Relaxed structures: HfRh2Zn

One point defect at a time was put into HfRh2Zn: Rh vacancy; Zn-on-Rh antisite; Hf vacancy. The perfect cell has 32 atoms. Its lattice was held, and the atoms relaxed.

HfRh2Zn (P4/mmm), relaxed in PBEsol:
{"group": "P4/mmm", "cell": {"a": 4.166, "c": 3.406}, "sites": [["Hf", "1a", 0, 0, 0], ["Rh", "2e", 0, 0.5, 0.5], ["Zn", "1c", 0.5, 0.5, 0]]}

A neutral Rh vacancy in HfRh2Zn (P4/mmm), 32-atom cell, relaxed in r2SCAN:
{"group": "Immm", "cell": {"a": 8.406, "b": 8.406, "c": 13.596}, "sites": [["Hf", "8m", 0.2447, 0, 0.1225], ["Hf", "8m", 0.2485, 0.5, 0.1263], ["Rh", "2b", 0, 0.5, 0.5], ["Rh", "2c", 0, 0, 0.5], ["Rh", "2d", 0, 0.5, 0], ["Rh", "4i", 0, 0, 0.2491], ["Rh", "4j", 0, 0.5, 0.2541], ["Rh", "8k", 0.25, 0.25, 0.25], ["Rh", "8n", 0.2498, 0.2493, 0], ["Zn", "8l", 0, 0.2507, 0.375], ["Zn", "8l", 0, 0.2512, 0.125]]}

A neutral Rh vacancy in HfRh2Zn (P4/mmm), 32-atom cell, relaxed in PBEsol:
{"group": "Immm", "cell": {"a": 8.333, "b": 8.333, "c": 13.624}, "sites": [["Hf", "8m", 0.2444, 0, 0.1223], ["Hf", "8m", 0.2486, 0.5, 0.1263], ["Rh", "2b", 0, 0.5, 0.5], ["Rh", "2c", 0, 0, 0.5], ["Rh", "2d", 0, 0.5, 0], ["Rh", "4i", 0, 0, 0.2492], ["Rh", "4j", 0, 0.5, 0.2543], ["Rh", "8k", 0.25, 0.25, 0.25], ["Rh", "8n", 0.2495, 0.2498, 0], ["Zn", "8l", 0, 0.2508, 0.375], ["Zn", "8l", 0, 0.2514, 0.1251]]}

A neutral Zn-on-Rh antisite in HfRh2Zn (P4/mmm), 32-atom cell, relaxed in r2SCAN:
{"group": "Immm", "cell": {"a": 8.406, "b": 8.406, "c": 13.596}, "sites": [["Hf", "8m", 0.2438, 0.5, 0.3722], ["Hf", "8m", 0.2498, 0, 0.3757], ["Rh", "2b", 0, 0.5, 0.5], ["Rh", "2c", 0, 0, 0.5], ["Rh", "2d", 0, 0.5, 0], ["Rh", "4i", 0, 0, 0.2495], ["Rh", "4j", 0, 0.5, 0.2484], ["Rh", "8k", 0.25, 0.25, 0.25], ["Rh", "8n", 0.2482, 0.2458, 0], ["Zn", "2a", 0, 0, 0], ["Zn", "8l", 0, 0.2487, 0.3752], ["Zn", "8l", 0, 0.249, 0.1261]]}

A neutral Zn-on-Rh antisite in HfRh2Zn (P4/mmm), 32-atom cell, relaxed in PBEsol:
{"group": "Immm", "cell": {"a": 8.333, "b": 8.333, "c": 13.624}, "sites": [["Hf", "8m", 0.2441, 0, 0.1278], ["Hf", "8m", 0.2498, 0.5, 0.1243], ["Rh", "2a", 0, 0, 0], ["Rh", "2c", 0, 0, 0.5], ["Rh", "2d", 0, 0.5, 0], ["Rh", "4i", 0, 0, 0.2514], ["Rh", "4j", 0, 0.5, 0.2504], ["Rh", "8k", 0.25, 0.25, 0.25], ["Rh", "8n", 0.2482, 0.2541, 0.5], ["Zn", "2b", 0, 0.5, 0.5], ["Zn", "8l", 0, 0.2509, 0.3738], ["Zn", "8l", 0, 0.2511, 0.1248]]}

A neutral Hf vacancy in HfRh2Zn (P4/mmm), 32-atom cell, relaxed in r2SCAN:
{"group": "I4/mmm", "cell": {"a": 8.406, "c": 13.596}, "sites": [["Hf", "2b", 0, 0, 0.5], ["Hf", "4c", 0, 0.5, 0], ["Hf", "4d", 0, 0.5, 0.25], ["Hf", "4e", 0, 0, 0.246], ["Rh", "16n", 0, 0.2472, 0.3756], ["Rh", "16n", 0, 0.2497, 0.1237], ["Zn", "8f", 0.25, 0.25, 0.25], ["Zn", "8h", 0.2439, 0.2439, 0]]}

A neutral Hf vacancy in HfRh2Zn (P4/mmm), 32-atom cell, relaxed in PBEsol:
{"group": "I4/mmm", "cell": {"a": 8.333, "c": 13.624}, "sites": [["Hf", "2b", 0, 0, 0.5], ["Hf", "4c", 0, 0.5, 0], ["Hf", "4d", 0, 0.5, 0.25], ["Hf", "4e", 0, 0, 0.2465], ["Rh", "16n", 0, 0.2475, 0.3756], ["Rh", "16n", 0, 0.2489, 0.1234], ["Zn", "8f", 0.25, 0.25, 0.25], ["Zn", "8h", 0.2441, 0.2441, 0]]}
